Relaxed structures: Ni2Sn3

Films of Ni2Sn3 with (0001) faces were cut to different thicknesses. Each has the bulk's composition, and bare surfaces. The in-plane lattice was held at the bulk's, and all atoms relaxed.

The (0001) surface of Ni2Sn3 (P63/mmc), 6.2 Å film, relaxed in r2SCAN:
5
Lattice="4.1662 0 0 -2.0831 3.608 0 0 0 17.3796" pbc="T T F"
Sn 2.083 1.203 6.593
Ni 0 2.405 7.486
Sn 0 0 8.69
Ni 0 2.405 9.894
Sn 2.083 1.203 10.787

The (0001) surface of Ni2Sn3 (P63/mmc), 6.2 Å film, relaxed in PBEsol:
5
Lattice="4.1481 0 0 -2.0741 3.5924 0 0 0 17.3796" pbc="T T F"
Sn 2.074 1.197 6.597
Ni 0 2.395 7.488
Sn 0 0 8.69
Ni 0 2.395 9.892
Sn 2.074 1.197 10.783

The (0001) surface of Ni2Sn3 (P63/mmc), 12.4 Å film, relaxed in r2SCAN:
10
Lattice="4.1662 0 0 -2.0831 3.608 0 0 0 23.5556" pbc="T T F"
Sn 2.083 1.203 6.551
Ni 0 2.405 7.436
Sn 0 0 8.668
Ni 0 2.405 9.926
Sn 2.083 1.203 10.879
Sn 0 2.405 12.676
Ni 2.083 1.203 13.63
Sn 0 0 14.888
Ni 2.083 1.203 16.119
Sn 0 2.405 17.005

The (0001) surface of Ni2Sn3 (P63/mmc), 12.4 Å film, relaxed in PBEsol:
10
Lattice="4.1481 0 0 -2.0741 3.5924 0 0 0 23.5556" pbc="T T F"
Sn 2.074 1.197 6.578
Ni 0 2.395 7.458
Sn 0 0 8.689
Ni 0 2.395 9.932
Sn 2.074 1.197 10.879
Sn 0 2.395 12.676
Ni 2.074 1.197 13.624
Sn 0 0 14.867
Ni 2.074 1.197 16.098
Sn 0 2.395 16.978

The (0001) surface of Ni2Sn3 (P63/mmc), 18.5 Å film, relaxed in r2SCAN:
15
Lattice="4.1662 0 0 -2.0831 3.608 0 0 0 29.7317" pbc="T T F"
Sn 2.083 1.203 6.527
Ni 0 2.405 7.422
Sn 0 0 8.654
Ni 0 2.405 9.907
Sn 2.083 1.203 10.866
Sn 0 2.405 12.667
Ni 2.083 1.203 13.6
Sn 0 0 14.866
Ni 2.083 1.203 16.131
Sn 0 2.405 17.065
Sn 2.083 1.203 18.866
Ni 0 2.405 19.825
Sn 0 0 21.077
Ni 0 2.405 22.309
Sn 2.083 1.203 23.205

The (0001) surface of Ni2Sn3 (P63/mmc), 18.5 Å film, relaxed in PBEsol:
15
Lattice="4.1481 0 0 -2.0741 3.5924 0 0 0 29.7317" pbc="T T F"
Sn 2.074 1.197 6.566
Ni 0 2.395 7.458
Sn 0 0 8.688
Ni 0 2.395 9.929
Sn 2.074 1.197 10.881
Sn 0 2.395 12.682
Ni 2.074 1.197 13.61
Sn 0 0 14.866
Ni 2.074 1.197 16.122
Sn 0 2.395 17.05
Sn 2.074 1.197 18.85
Ni 0 2.395 19.802
Sn 0 0 21.044
Ni 0 2.395 22.273
Sn 2.074 1.197 23.166
